AlInB2Sb3As (Cm)

AlInB2Sb3As was derived from In2B2P3As (P3m1; itself made from BP by substitution) by replacing P by Sb, then replacing 50% of the In by Al in an ordered pattern.

Structure relaxed by r2SCAN+rVV10 in the program VASP. Relaxed separately: rev-vdW-DF2 (VASP).

Computing times, on virtual CPUs of a shared Intel Xeon server
Method | k-points | One run
r2SCAN+rVV10 (VASP) | 7×7×7 | 8.1 min on 16 CPUs
rev-vdW-DF2 (VASP) | 7×7×7 | 3.5 min on 16 CPUs
v2-sregTM (VASP) | 7×7×7 | 4.4 min on 16 CPUs
One run is the wall time to compute the 16-atom cell from scratch, at fixed geometry with those k-points, plus any analysis of its bands, orbitals and charges, which differs between methods.

The density of states is a broadened average over interpolated bands, and can be 20% or more from the value at the Fermi level itself.

The crystal is monoclinic (Cm). Its primitive cell in fractional coordinates:
a, b, c = 3.954, 6.869, 14.168 Å; α, β, γ = 104.04°, 98.02°, 90°
B 0.498 0.828 0.996
B 0.9985 0.3356 0.9969
B 0.756 0.0904 0.512
B 0.2579 0.5908 0.5157
Sb 0.2286 0.8953 0.4572
Sb 0.7316 0.3991 0.4632
Sb 0.5828 0.9028 0.1657
Sb 0.0822 0.429 0.1645
Sb 0.475 0.1415 0.9499
Sb 0.9693 0.6362 0.9387
As 0.8331 0.178 0.6663
As 0.3355 0.6582 0.6709
Al 0.129 0.797 0.258
Al 0.8689 0.5349 0.7377
In 0.6307 0.2931 0.2613
In 0.373 0.0402 0.746

Property | r2SCAN+rVV10 | rev-vdW-DF2
Formation energy (eV/atom) | 0.207 | 0.283
Volume per atom (Å³) | 23.09 | 23.45
Density of states within 0.4 eV of E_F (states/eV per atom) | 0.13 | 0.16

It has no band gap in r2SCAN+rVV10.

In r2SCAN+rVV10 it is unstable against its elements.